Crystal record: Y4SnN5 (I4/m)

Y4SnN5 was derived from Y4HfN5 (I4) by replacing Hf by Sn.

Structure relaxed by r2SCAN in the program VASP. Also run on that structure: the hybrid HSE06 (VASP). Relaxed separately: PBEsol (VASP) and the machine-learned potential PET-MAD-S 1.6.

Computing times, on virtual CPUs of a shared Intel Xeon server
Method | k-points | One run
r2SCAN (VASP) | 8×8×8 | 4.1 min on 6 CPUs
PBEsol (VASP) | 8×8×8 | 2.1 min on 4 CPUs
HSE06 (VASP) | 8×8×8 | 4.5 h on 16 CPUs
PET-MAD-S 1.6 | n/a | under 1 s on 1 CPU
One run is the wall time to compute the 10-atom cell from scratch, at fixed geometry with those k-points, plus any analysis of its bands, orbitals and charges, which differs between methods. HSE06 (VASP) takes its exact exchange from every second k-point along each axis.

HSE06 tends to make a metal's bands too wide and its moments too large, so a GGA is often nearer to measurement. The density of states is a broadened average over interpolated bands, and can be 20% or more from the value at the Fermi level itself.

data_Y4SnN5
_symmetry_space_group_name_H-M 'I4/m'
_symmetry_Int_Tables_number 87
_cell_length_a 7.769
_cell_length_b 7.769
_cell_length_c 4.848
_cell_angle_alpha 90
_cell_angle_beta 90
_cell_angle_gamma 90
loop_
_atom_site_label
_atom_site_fract_x
_atom_site_fract_y
_atom_site_fract_z
N1 0 0 0
N2 0.3932 0.1902 0
Y1 0.1017 0.2996 0
Sn1 0 0 0.5

Property | Method and value
Formation energy (eV/atom) | r2SCAN gives −1.496, PBEsol gives −1.412, PET-MAD-S 1.6 gives −1.532
Volume per atom (Å³) | r2SCAN gives 14.63, PBEsol gives 14.29, PET-MAD-S 1.6 gives 14.56
Bulk modulus (GPa) | PET-MAD-S 1.6 gives 142
Density of states at E_F (states/eV per atom) | r2SCAN gives 0.24, HSE06 gives 0.14, PBEsol gives 0.25

It has no band gap in r2SCAN, and the states at the Fermi level are mainly N p and Sn s. It has none in HSE06 either.

At 0 K, PET-MAD-S 1.6 finds it unstable, with imaginary vibration in a supercell of 80 atoms (down to 293i cm⁻¹).